Monoclinic Ta2Nb3WC6 from first principles

The starting structure is that of TaNbC2 (R-3m), with 1/3 of the Ta replaced by W in one ordered arrangement.

We optimised the atoms and lattice with plane-wave PBEsol in GPAW, keeping the symmetry. For comparison we relaxed it with the machine-learned potential PET-OMAD-S.

Computing times, on virtual CPUs of a shared server
Method | k-points | One run
PBEsol (GPAW) | 10×10×10 | 13 min on 8 CPUs
r2SCAN (VASP) | 10×10×10 | not given
PET-OMAD-S | n/a | under 1 s on 1 CPU
One run is the wall time to compute the 12-atom cell from scratch, at fixed geometry with those k-points, plus any analysis of its bands, orbitals and charges, which differs between methods.

The density of states is a broadened average over interpolated bands, and can be 20% or more from the value at the Fermi level itself. The formation energy's elemental references include diamond-cubic C.

Method | Formation energy (eV/atom) | Volume per atom (Å³) | Bulk modulus (GPa) | Density of states within 0.4 eV of E_F (states/eV per atom)
PBEsol | −0.529 | 10.83 | n/a | 0.36
PET-OMAD-S | −0.516 | 10.87 | 295 | n/a

It has no band gap in PBEsol.

At 0 K, PET-OMAD-S finds it unstable, with imaginary vibration at the zone centre (down to 64i cm⁻¹).

data_Ta2Nb3WC6
_symmetry_space_group_name_H-M 'C2/m'
_symmetry_Int_Tables_number 12
_cell_length_a 10.385
_cell_length_b 3.126
_cell_length_c 8.854
_cell_angle_alpha 90
_cell_angle_beta 115.24
_cell_angle_gamma 90
loop_
_atom_site_label
_atom_site_fract_x
_atom_site_fract_y
_atom_site_fract_z
C1 0.3367 0 0.4176
C2 0.0003 0 0.2524
C3 0.6688 0 0.0837
Nb1 0.3335 0 0.6656
Nb2 0 0 0
Ta1 0.3345 0 0.1682
W1 0 0 0.5